Relaxed structures: RuPt2CuAl2

In RuPt2CuAl2, every Cu atom was replaced by Rh, Ag or Au. Each began in the structure of RuPt2CuAl2, and the atoms and the lattice relaxed within its symmetry.

RuPt2CuAl2 (P-4m2), relaxed in optB86b-vdW (VASP):
{"group": "P-4m2", "cell": {"a": 4.093, "c": 5.989}, "sites": [["Al", "1c", 0.5, 0.5, 0.5], ["Al", "1d", 0, 0, 0.5], ["Cu", "1a", 0, 0, 0], ["Pt", "2g", 0, 0.5, 0.258], ["Ru", "1b", 0.5, 0.5, 0]]}

RuPt2CuAl2 (P-4m2), relaxed in mBEEF (VASP):
{"group": "P-4m2", "cell": {"a": 4.083, "c": 5.858}, "sites": [["Al", "1c", 0.5, 0.5, 0.5], ["Al", "1d", 0, 0, 0.5], ["Cu", "1a", 0, 0, 0], ["Pt", "2g", 0, 0.5, 0.2554], ["Ru", "1b", 0.5, 0.5, 0]]}

RuPt2CuAl2 (P-4m2), relaxed in r2SCAN+SOC (our DFT code):
{"group": "P-4m2", "cell": {"a": 4.069, "c": 6.001}, "sites": [["Al", "1c", 0.5, 0.5, 0.5], ["Al", "1d", 0, 0, 0.5], ["Cu", "1a", 0, 0, 0], ["Pt", "2g", 0, 0.5, 0.2569], ["Ru", "1b", 0.5, 0.5, 0]]}

RuPt2CuAl2 (P-4m2), relaxed in HSE06 (our DFT code):
{"group": "P-4m2", "cell": {"a": 4.052, "c": 6.053}, "sites": [["Al", "1c", 0.5, 0.5, 0.5], ["Al", "1d", 0, 0, 0.5], ["Cu", "1a", 0, 0, 0], ["Pt", "2g", 0, 0.5, 0.2574], ["Ru", "1b", 0.5, 0.5, 0]]}

RuPt2RhAl2 (P-4m2), unstable to distortion according to a learned potential, relaxed in PBEsol (our DFT code):
{"group": "P-4m2", "cell": {"a": 3.892, "c": 6.593}, "sites": [["Al", "1c", 0.5, 0.5, 0.5], ["Al", "1d", 0, 0, 0.5], ["Pt", "2g", 0, 0.5, 0.269], ["Rh", "1a", 0, 0, 0], ["Ru", "1b", 0.5, 0.5, 0]]}

RuPt2RhAl2 (P-4m2), unstable to distortion according to a learned potential, relaxed in optB86b-vdW (VASP):
{"group": "P-4m2", "cell": {"a": 3.889, "c": 6.705}, "sites": [["Al", "1c", 0.5, 0.5, 0.5], ["Al", "1d", 0, 0, 0.5], ["Pt", "2g", 0, 0.5, 0.2711], ["Rh", "1a", 0, 0, 0], ["Ru", "1b", 0.5, 0.5, 0]]}

RuPt2RhAl2 (P-4m2), unstable to distortion according to a learned potential, relaxed in mBEEF (VASP):
{"group": "P-4m2", "cell": {"a": 3.979, "c": 6.273}, "sites": [["Al", "1c", 0.5, 0.5, 0.5], ["Al", "1d", 0, 0, 0.5], ["Pt", "2g", 0, 0.5, 0.2671], ["Rh", "1a", 0, 0, 0], ["Ru", "1b", 0.5, 0.5, 0]]}

RuPt2RhAl2 (P-4m2), unstable to distortion according to a learned potential, relaxed in r2SCAN+SOC (our DFT code):
{"group": "P-4m2", "cell": {"a": 3.914, "c": 6.579}, "sites": [["Al", "1c", 0.5, 0.5, 0.5], ["Al", "1d", 0, 0, 0.5], ["Pt", "2g", 0, 0.5, 0.2703], ["Rh", "1a", 0, 0, 0], ["Ru", "1b", 0.5, 0.5, 0]]}

RuPt2RhAl2 (P-4m2), unstable to distortion according to a learned potential, relaxed in HSE06 (our DFT code):
{"group": "P-4m2", "cell": {"a": 3.828, "c": 6.81}, "sites": [["Al", "1c", 0.5, 0.5, 0.5], ["Al", "1d", 0, 0, 0.5], ["Pt", "2g", 0, 0.5, 0.272], ["Rh", "1a", 0, 0, 0], ["Ru", "1b", 0.5, 0.5, 0]]}

RuPt2AgAl2 (P-4m2), relaxed in PBEsol (our DFT code):
{"group": "P-4m2", "cell": {"a": 4.147, "c": 6.031}, "sites": [["Ag", "1a", 0, 0, 0], ["Al", "1c", 0.5, 0.5, 0.5], ["Al", "1d", 0, 0, 0.5], ["Pt", "2g", 0, 0.5, 0.2701], ["Ru", "1b", 0.5, 0.5, 0]]}

RuPt2AgAl2 (P-4m2), relaxed in optB86b-vdW (VASP):
{"group": "P-4m2", "cell": {"a": 4.159, "c": 6.099}, "sites": [["Ag", "1a", 0, 0, 0], ["Al", "1c", 0.5, 0.5, 0.5], ["Al", "1d", 0, 0, 0.5], ["Pt", "2g", 0, 0.5, 0.2721], ["Ru", "1b", 0.5, 0.5, 0]]}

RuPt2AgAl2 (P-4m2), relaxed in mBEEF (VASP):
{"group": "P-4m2", "cell": {"a": 4.175, "c": 5.914}, "sites": [["Ag", "1a", 0, 0, 0], ["Al", "1c", 0.5, 0.5, 0.5], ["Al", "1d", 0, 0, 0.5], ["Pt", "2g", 0, 0.5, 0.2703], ["Ru", "1b", 0.5, 0.5, 0]]}

RuPt2AgAl2 (P-4m2), relaxed in r2SCAN+SOC (our DFT code):
{"group": "P-4m2", "cell": {"a": 4.137, "c": 6.12}, "sites": [["Ag", "1a", 0, 0, 0], ["Al", "1c", 0.5, 0.5, 0.5], ["Al", "1d", 0, 0, 0.5], ["Pt", "2g", 0, 0.5, 0.2709], ["Ru", "1b", 0.5, 0.5, 0]]}

RuPt2AgAl2 (P-4m2), relaxed in HSE06 (our DFT code):
{"group": "P-4m2", "cell": {"a": 4.129, "c": 6.137}, "sites": [["Ag", "1a", 0, 0, 0], ["Al", "1c", 0.5, 0.5, 0.5], ["Al", "1d", 0, 0, 0.5], ["Pt", "2g", 0, 0.5, 0.271], ["Ru", "1b", 0.5, 0.5, 0]]}

RuPt2AuAl2 (P-4m2), relaxed in PBEsol (our DFT code):
{"group": "P-4m2", "cell": {"a": 4.064, "c": 6.288}, "sites": [["Al", "1c", 0.5, 0.5, 0.5], ["Al", "1d", 0, 0, 0.5], ["Au", "1a", 0, 0, 0], ["Pt", "2g", 0, 0.5, 0.2733], ["Ru", "1b", 0.5, 0.5, 0]]}

RuPt2AuAl2 (P-4m2), relaxed in optB86b-vdW (VASP):
{"group": "P-4m2", "cell": {"a": 4.072, "c": 6.373}, "sites": [["Al", "1c", 0.5, 0.5, 0.5], ["Al", "1d", 0, 0, 0.5], ["Au", "1a", 0, 0, 0], ["Pt", "2g", 0, 0.5, 0.2755], ["Ru", "1b", 0.5, 0.5, 0]]}

RuPt2AuAl2 (P-4m2), relaxed in mBEEF (VASP):
{"group": "P-4m2", "cell": {"a": 4.096, "c": 6.121}, "sites": [["Al", "1c", 0.5, 0.5, 0.5], ["Al", "1d", 0, 0, 0.5], ["Au", "1a", 0, 0, 0], ["Pt", "2g", 0, 0.5, 0.2721], ["Ru", "1b", 0.5, 0.5, 0]]}

RuPt2AuAl2 (P-4m2), relaxed in r2SCAN+SOC (our DFT code):
{"group": "P-4m2", "cell": {"a": 4.049, "c": 6.384}, "sites": [["Al", "1c", 0.5, 0.5, 0.5], ["Al", "1d", 0, 0, 0.5], ["Au", "1a", 0, 0, 0], ["Pt", "2g", 0, 0.5, 0.2741], ["Ru", "1b", 0.5, 0.5, 0]]}

RuPt2AuAl2 (P-4m2), relaxed in HSE06 (our DFT code):
{"group": "P-4m2", "cell": {"a": 4.011, "c": 6.499}, "sites": [["Al", "1c", 0.5, 0.5, 0.5], ["Al", "1d", 0, 0, 0.5], ["Au", "1a", 0, 0, 0], ["Pt", "2g", 0, 0.5, 0.2746], ["Ru", "1b", 0.5, 0.5, 0]]}

RuPt2AuAl2 (P-4m2), held on the lattice of RuPt2CuAl2, relaxed in r2SCAN (our DFT code):
{"group": "P-4m2", "cell": {"a": 4.07, "c": 6.013}, "sites": [["Al", "1c", 0.5, 0.5, 0.5], ["Al", "1d", 0, 0, 0.5], ["Au", "1a", 0, 0, 0], ["Pt", "2g", 0, 0.5, 0.2759], ["Ru", "1b", 0.5, 0.5, 0]]}

RuPt2AuAl2 (P-4m2), held on the lattice of RuPt2CuAl2, relaxed in PBEsol (our DFT code):
{"group": "P-4m2", "cell": {"a": 4.079, "c": 5.931}, "sites": [["Al", "1c", 0.5, 0.5, 0.5], ["Al", "1d", 0, 0, 0.5], ["Au", "1a", 0, 0, 0], ["Pt", "2g", 0, 0.5, 0.2746], ["Ru", "1b", 0.5, 0.5, 0]]}

RuPt2AuAl2 (P-4m2), held on the lattice of RuPt2CuAl2, relaxed in optB86b-vdW (VASP):
{"group": "P-4m2", "cell": {"a": 4.093, "c": 5.99}, "sites": [["Al", "1c", 0.5, 0.5, 0.5], ["Al", "1d", 0, 0, 0.5], ["Au", "1a", 0, 0, 0], ["Pt", "2g", 0, 0.5, 0.2764], ["Ru", "1b", 0.5, 0.5, 0]]}

RuPt2AuAl2 (P-4m2), held on the lattice of RuPt2CuAl2, relaxed in mBEEF (VASP):
{"group": "P-4m2", "cell": {"a": 4.083, "c": 5.858}, "sites": [["Al", "1c", 0.5, 0.5, 0.5], ["Al", "1d", 0, 0, 0.5], ["Au", "1a", 0, 0, 0], ["Pt", "2g", 0, 0.5, 0.2733], ["Ru", "1b", 0.5, 0.5, 0]]}

RuPt2AuAl2 (P-4m2), held on the lattice of RuPt2CuAl2, relaxed in r2SCAN+SOC (our DFT code):
{"group": "P-4m2", "cell": {"a": 4.069, "c": 6.0}, "sites": [["Al", "1c", 0.5, 0.5, 0.5], ["Al", "1d", 0, 0, 0.5], ["Au", "1a", 0, 0, 0], ["Pt", "2g", 0, 0.5, 0.2749], ["Ru", "1b", 0.5, 0.5, 0]]}

RuPt2AuAl2 (P-4m2), held on the lattice of RuPt2CuAl2, relaxed in HSE06 (our DFT code):
{"group": "P-4m2", "cell": {"a": 4.052, "c": 6.052}, "sites": [["Al", "1c", 0.5, 0.5, 0.5], ["Al", "1d", 0, 0, 0.5], ["Au", "1a", 0, 0, 0], ["Pt", "2g", 0, 0.5, 0.2749], ["Ru", "1b", 0.5, 0.5, 0]]}
